Relaxed structures: V3Co

Biaxial strain was applied to V3Co in the (110) plane. Positive strain is tensile. The atoms and the rest of the lattice relaxed, so that the only stress is the imposed one.

V3Co (Pm-3n), relaxed in HISS:
{"group": "Pm-3n", "cell": {"a": 4.567}, "sites": [["Co", "2a", 0, 0, 0], ["V", "6c", 0, 0.5, 0.25]]}

V3Co (Pm-3n), -2% biaxial strain in the (110) plane, relaxed in r2SCAN:
{"group": "Cccm", "cell": {"a": 6.397, "b": 6.635, "c": 4.523}, "sites": [["Co", "4e", 0.25, 0.25, 0], ["V", "4b", 0, 0.5, 0.25], ["V", "8l", 0.1243, 0.1255, 0.5]]}

V3Co (Pm-3n), -2% biaxial strain in the (110) plane, relaxed in PBEsol:
{"group": "Cccm", "cell": {"a": 6.362, "b": 6.6, "c": 4.498}, "sites": [["Co", "4e", 0.25, 0.25, 0], ["V", "4b", 0, 0.5, 0.25], ["V", "8l", 0.1244, 0.1253, 0.5]]}

V3Co (Pm-3n), -2% biaxial strain in the (110) plane, relaxed in r2SCAN+rVV10:
{"group": "Cccm", "cell": {"a": 6.381, "b": 6.618, "c": 4.512}, "sites": [["Co", "4e", 0.25, 0.25, 0], ["V", "4b", 0, 0.5, 0.25], ["V", "8l", 0.1243, 0.1255, 0.5]]}

V3Co (Pm-3n), -2% biaxial strain in the (110) plane, relaxed in HSE06:
{"group": "Cccm", "cell": {"a": 6.36, "b": 6.596, "c": 4.497}, "sites": [["Co", "4e", 0.25, 0.25, 0], ["V", "4b", 0, 0.5, 0.25], ["V", "8l", 0.1241, 0.1255, 0.5]]}

V3Co (Pm-3n), -2% biaxial strain in the (110) plane, relaxed in HISS:
{"group": "Cccm", "cell": {"a": 6.329, "b": 6.573, "c": 4.476}, "sites": [["Co", "4e", 0.25, 0.25, 0], ["V", "4b", 0, 0.5, 0.25], ["V", "8l", 0.1239, 0.1256, 0.5]]}

V3Co (Pm-3n), -1% biaxial strain in the (110) plane, relaxed in r2SCAN:
{"group": "Cccm", "cell": {"a": 6.462, "b": 6.58, "c": 4.569}, "sites": [["Co", "4e", 0.25, 0.25, 0], ["V", "4b", 0, 0.5, 0.25], ["V", "8l", 0.1246, 0.1253, 0.5]]}

V3Co (Pm-3n), -1% biaxial strain in the (110) plane, relaxed in PBEsol:
{"group": "Cccm", "cell": {"a": 6.426, "b": 6.546, "c": 4.544}, "sites": [["Co", "4e", 0.25, 0.25, 0], ["V", "4b", 0, 0.5, 0.25], ["V", "8l", 0.1247, 0.1251, 0.5]]}

V3Co (Pm-3n), -1% biaxial strain in the (110) plane, relaxed in r2SCAN+rVV10:
{"group": "Cccm", "cell": {"a": 6.446, "b": 6.564, "c": 4.558}, "sites": [["Co", "4e", 0.25, 0.25, 0], ["V", "4b", 0, 0.5, 0.25], ["V", "8l", 0.1247, 0.1252, 0.5]]}

V3Co (Pm-3n), -1% biaxial strain in the (110) plane, relaxed in HSE06:
{"group": "Cccm", "cell": {"a": 6.424, "b": 6.542, "c": 4.543}, "sites": [["Co", "4e", 0.25, 0.25, 0], ["V", "4b", 0, 0.5, 0.25], ["V", "8l", 0.1245, 0.1253, 0.5]]}

V3Co (Pm-3n), -1% biaxial strain in the (110) plane, relaxed in HISS:
{"group": "Cccm", "cell": {"a": 6.394, "b": 6.515, "c": 4.521}, "sites": [["Co", "4e", 0.25, 0.25, 0], ["V", "4b", 0, 0.5, 0.25], ["V", "8l", 0.1244, 0.1253, 0.5]]}

V3Co (Pm-3n), +1% biaxial strain in the (110) plane, relaxed in r2SCAN:
{"group": "Cccm", "cell": {"a": 6.475, "b": 6.593, "c": 4.662}, "sites": [["Co", "4e", 0.25, 0.25, 0], ["V", "4b", 0, 0.5, 0.25], ["V", "8l", 0.1247, 0.1254, 0.5]]}

V3Co (Pm-3n), +1% biaxial strain in the (110) plane, relaxed in PBEsol:
{"group": "Cccm", "cell": {"a": 6.439, "b": 6.556, "c": 4.636}, "sites": [["Co", "4e", 0.25, 0.25, 0], ["V", "4b", 0, 0.5, 0.25], ["V", "8l", 0.1249, 0.1253, 0.5]]}

V3Co (Pm-3n), +1% biaxial strain in the (110) plane, relaxed in r2SCAN+rVV10:
{"group": "Cccm", "cell": {"a": 6.46, "b": 6.576, "c": 4.65}, "sites": [["Co", "4e", 0.25, 0.25, 0], ["V", "4b", 0, 0.5, 0.25], ["V", "8l", 0.1247, 0.1254, 0.5]]}

V3Co (Pm-3n), +1% biaxial strain in the (110) plane, relaxed in HSE06:
{"group": "Cccm", "cell": {"a": 6.437, "b": 6.554, "c": 4.635}, "sites": [["Co", "4e", 0.25, 0.25, 0], ["V", "4b", 0, 0.5, 0.25], ["V", "8l", 0.1247, 0.1255, 0.5]]}

V3Co (Pm-3n), +1% biaxial strain in the (110) plane, relaxed in HISS:
{"group": "Cccm", "cell": {"a": 6.403, "b": 6.523, "c": 4.613}, "sites": [["Co", "4e", 0.25, 0.25, 0], ["V", "4b", 0, 0.5, 0.25], ["V", "8l", 0.1246, 0.1256, 0.5]]}

V3Co (Pm-3n), +2% biaxial strain in the (110) plane, relaxed in r2SCAN:
{"group": "Cccm", "cell": {"a": 6.424, "b": 6.658, "c": 4.708}, "sites": [["Co", "4e", 0.25, 0.25, 0], ["V", "4b", 0, 0.5, 0.25], ["V", "8l", 0.1244, 0.1258, 0.5]]}

V3Co (Pm-3n), +2% biaxial strain in the (110) plane, relaxed in PBEsol:
{"group": "Cccm", "cell": {"a": 6.389, "b": 6.621, "c": 4.682}, "sites": [["Co", "4e", 0.25, 0.25, 0], ["V", "4b", 0, 0.5, 0.25], ["V", "8l", 0.1246, 0.1257, 0.5]]}

V3Co (Pm-3n), +2% biaxial strain in the (110) plane, relaxed in r2SCAN+rVV10:
{"group": "Cccm", "cell": {"a": 6.41, "b": 6.641, "c": 4.696}, "sites": [["Co", "4e", 0.25, 0.25, 0], ["V", "4b", 0, 0.5, 0.25], ["V", "8l", 0.1244, 0.1258, 0.5]]}

V3Co (Pm-3n), +2% biaxial strain in the (110) plane, relaxed in HSE06:
{"group": "Cccm", "cell": {"a": 6.386, "b": 6.619, "c": 4.68}, "sites": [["Co", "4e", 0.25, 0.25, 0], ["V", "4b", 0, 0.5, 0.25], ["V", "8l", 0.1243, 0.126, 0.5]]}

V3Co (Pm-3n), +2% biaxial strain in the (110) plane, relaxed in HISS:
{"group": "Cccm", "cell": {"a": 6.347, "b": 6.588, "c": 4.658}, "sites": [["Co", "4e", 0.25, 0.25, 0], ["V", "4b", 0, 0.5, 0.25], ["V", "8l", 0.1243, 0.1263, 0.5]]}

V3Co (Pm-3n), +2% biaxial strain in the (110) plane, other dimensions held, relaxed in r2SCAN:
{"group": "Cccm", "cell": {"a": 6.527, "b": 6.658, "c": 4.708}, "sites": [["Co", "4e", 0.25, 0.25, 0], ["V", "4b", 0, 0.5, 0.25], ["V", "8l", 0.1247, 0.1255, 0.5]]}

V3Co (Pm-3n), +2% biaxial strain in the (110) plane, other dimensions held, relaxed in PBEsol:
{"group": "Cccm", "cell": {"a": 6.491, "b": 6.621, "c": 4.682}, "sites": [["Co", "4e", 0.25, 0.25, 0], ["V", "4b", 0, 0.5, 0.25], ["V", "8l", 0.1248, 0.1254, 0.5]]}

V3Co (Pm-3n), +2% biaxial strain in the (110) plane, other dimensions held, relaxed in r2SCAN+rVV10:
{"group": "Cccm", "cell": {"a": 6.511, "b": 6.641, "c": 4.696}, "sites": [["Co", "4e", 0.25, 0.25, 0], ["V", "4b", 0, 0.5, 0.25], ["V", "8l", 0.1247, 0.1254, 0.5]]}

V3Co (Pm-3n), +2% biaxial strain in the (110) plane, other dimensions held, relaxed in HSE06:
{"group": "Cccm", "cell": {"a": 6.489, "b": 6.619, "c": 4.68}, "sites": [["Co", "4e", 0.25, 0.25, 0], ["V", "4b", 0, 0.5, 0.25], ["V", "8l", 0.1246, 0.1256, 0.5]]}

V3Co (Pm-3n), +2% biaxial strain in the (110) plane, other dimensions held, relaxed in HISS:
{"group": "Cccm", "cell": {"a": 6.459, "b": 6.588, "c": 4.658}, "sites": [["Co", "4e", 0.25, 0.25, 0], ["V", "4b", 0, 0.5, 0.25], ["V", "8l", 0.1246, 0.1257, 0.5]]}
